Relaxed structures: HfZrN2

In HfZrN2, every Zr atom was replaced by Ti or Nb. Each began in the structure of HfZrN2, and the atoms and the lattice relaxed within its symmetry.

HfZrN2 (P-3m1), relaxed in AM05 (VASP):
{"group": "P-3m1", "cell": {"a": 3.139, "c": 10.804}, "sites": [["Hf", "2d", "1/3", "2/3", 0.6241], ["N", "1a", 0, 0, 0], ["N", "1b", 0, 0, 0.5], ["N", "2c", 0, 0, 0.2535], ["Zr", "2d", "1/3", "2/3", 0.1259]]}

HfZrN2 (P-3m1), relaxed in LAK (VASP):
{"group": "P-3m1", "cell": {"a": 3.187, "c": 10.999}, "sites": [["Hf", "2d", "1/3", "2/3", 0.624], ["N", "1a", 0, 0, 0], ["N", "1b", 0, 0, 0.5], ["N", "2c", 0, 0, 0.2544], ["Zr", "2d", "1/3", "2/3", 0.1261]]}

HfZrN2 (P-3m1), relaxed in optB88-vdW (CP2K):
{"group": "P-3m1", "cell": {"a": 3.159, "c": 10.964}, "sites": [["Hf", "2d", "1/3", "2/3", 0.6244], ["N", "1a", 0, 0, 0], ["N", "1b", 0, 0, 0.5], ["N", "2c", 0, 0, 0.2543], ["Zr", "2d", "1/3", "2/3", 0.1259]]}

HfTiN2 (P-3m1), relaxed in AM05 (VASP):
{"group": "P-3m1", "cell": {"a": 3.023, "c": 10.442}, "sites": [["Hf", "2d", "1/3", "2/3", 0.631], ["N", "1a", 0, 0, 0], ["N", "1b", 0, 0, 0.5], ["N", "2c", 0, 0, 0.2402], ["Ti", "2d", "1/3", "2/3", 0.119]]}

HfTiN2 (P-3m1), relaxed in LAK (VASP):
{"group": "P-3m1", "cell": {"a": 3.068, "c": 10.634}, "sites": [["Hf", "2d", "1/3", "2/3", 0.6305], ["N", "1a", 0, 0, 0], ["N", "1b", 0, 0, 0.5], ["N", "2c", 0, 0, 0.2419], ["Ti", "2d", "1/3", "2/3", 0.1193]]}

HfNbN2 (P-3m1), relaxed in AM05 (VASP):
{"group": "P-3m1", "cell": {"a": 3.031, "c": 10.865}, "sites": [["Hf", "2d", "1/3", "2/3", 0.6229], ["N", "1a", 0, 0, 0], ["N", "1b", 0, 0, 0.5], ["N", "2c", 0, 0, 0.2469], ["Nb", "2d", "1/3", "2/3", 0.1252]]}

HfNbN2 (P-3m1), relaxed in LAK (VASP):
{"group": "P-3m1", "cell": {"a": 3.09, "c": 11.133}, "sites": [["Hf", "2d", "1/3", "2/3", 0.6201], ["N", "1a", 0, 0, 0], ["N", "1b", 0, 0, 0.5], ["N", "2c", 0, 0, 0.2523], ["Nb", "2d", "1/3", "2/3", 0.127]]}

HfNbN2 (P-3m1), relaxed in optB88-vdW (CP2K):
{"group": "P-3m1", "cell": {"a": 3.055, "c": 11.048}, "sites": [["Hf", "2d", "1/3", "2/3", 0.6226], ["N", "1a", 0, 0, 0], ["N", "1b", 0, 0, 0.5], ["N", "2c", 0, 0, 0.2486], ["Nb", "2d", "1/3", "2/3", 0.1256]]}

HfNbN2 (P-3m1), held on the lattice of HfZrN2, relaxed in AM05 (VASP):
{"group": "P-3m1", "cell": {"a": 3.139, "c": 10.804}, "sites": [["Hf", "2d", "1/3", "2/3", 0.6223], ["N", "1a", 0, 0, 0], ["N", "1b", 0, 0, 0.5], ["N", "2c", 0, 0, 0.2475], ["Nb", "2d", "1/3", "2/3", 0.1255]]}

HfNbN2 (P-3m1), held on the lattice of HfZrN2, relaxed in LAK (VASP):
{"group": "P-3m1", "cell": {"a": 3.187, "c": 10.999}, "sites": [["Hf", "2d", "1/3", "2/3", 0.6198], ["N", "1a", 0, 0, 0], ["N", "1b", 0, 0, 0.5], ["N", "2c", 0, 0, 0.2524], ["Nb", "2d", "1/3", "2/3", 0.127]]}
